Computed properties of TaAsP (P4/nmm)

This crystal was derived from HfAsP (P4/nmm) by replacing Hf by Ta.

Our DFT code relaxed the cell in PBEsol, with our DFT code's soft PAW datasets, plane waves to 420 eV, Gaussian smearing of 0.1 eV. A copy was also relaxed with the machine-learned potential PET-OMat-S.

Computing times, on virtual CPUs of a shared AMD EPYC server
Method | k-points | One run
PBEsol (our DFT code) | 11×11×5 | 35 s on 1 CPU
r2SCAN (our DFT code) | 11×11×5 | 46 s on 1 CPU
OFR2 (VASP) | 11×11×5 | not given
HSE06 (our DFT code) | 9×9×4 | 64 s on 4 CPUs
HSE03 (our DFT code) | 9×9×4 | 50 s on 4 CPUs
PET-OMat-S | n/a | under 1 s on 1 CPU
One run is the wall time to compute the 6-atom cell from scratch, at fixed geometry with those k-points, plus any analysis of its bands, orbitals and charges, which differs between methods.

PBEsol: This metal's shear constants change too much with the k-mesh or smearing to give. The formation energy's elemental references include orthorhombic P. The plasma energy is the unscreened one, from the bands' slopes on the Fermi surface, which was sampled on a fine grid of its own, and not on the k-mesh. It is not the plasmon's energy, which is shifted by transitions between bands. Among metals that have been measured, Drude fits to optical data mostly come within 10% of such values for simple and noble metals. They are up to about 40% lower for transition metals and their compounds, and lower still for strongly correlated ones. The mean over directions is a root mean square, and can be far from the value in any one direction: here the values in the basal plane and along c differ by a factor of up to 1.6. Spin-orbit coupling can matter with Ta: in tests on metals with 5d elements, it lowered the plasma energy by 5% typically and 17% at most. The resistivity is only the part that phonons cause in a perfect, ordered crystal, by the Boltzmann equation with harmonic phonons and no thermal expansion. In tests, half of 74 compounds measured 1.1 to 2 times r2SCAN's value, or 1.2 to 2.1 times PBEsol's, in part from their defects. A quarter measured more, carbides often several times as much, and a few about a third less than was computed. Spin-orbit coupling is left out, and can matter with Ta: in tests with Ta, W, Re, Ir and Pt, leaving it out put the resistivity 4 to 36% low. The mean over directions is the inverse of the mean conductivity, and is near a polycrystal's value.

The crystal is tetragonal, P4/nmm (No. 129, origin choice 1), with a = 3.533 Å, c = 7.607 Å. Its sites are P 2a (0, 0, 0); As 2c (0, 1/2, 0.385); Ta 2c (1/2, 0, 0.245).

Property | PBEsol | PET-OMat-S
Formation energy (eV/atom) | −0.522 | −0.432
Volume per atom (Å³) | 15.82 | 16.41
Resistivity from phonons at 300 K (mean over directions), in μΩ cm | 33.1 | n/a
Drude plasma energy (mean over directions), in eV | 5.03 | n/a

It has no band gap in PBEsol. It has none in HSE06 or HSE03 either.

At 0 K, PBEsol finds no imaginary vibration in a supercell of 192 atoms, though r2SCAN in our DFT code finds an imaginary vibration in a supercell of 192 atoms, which may only come from too few k-points.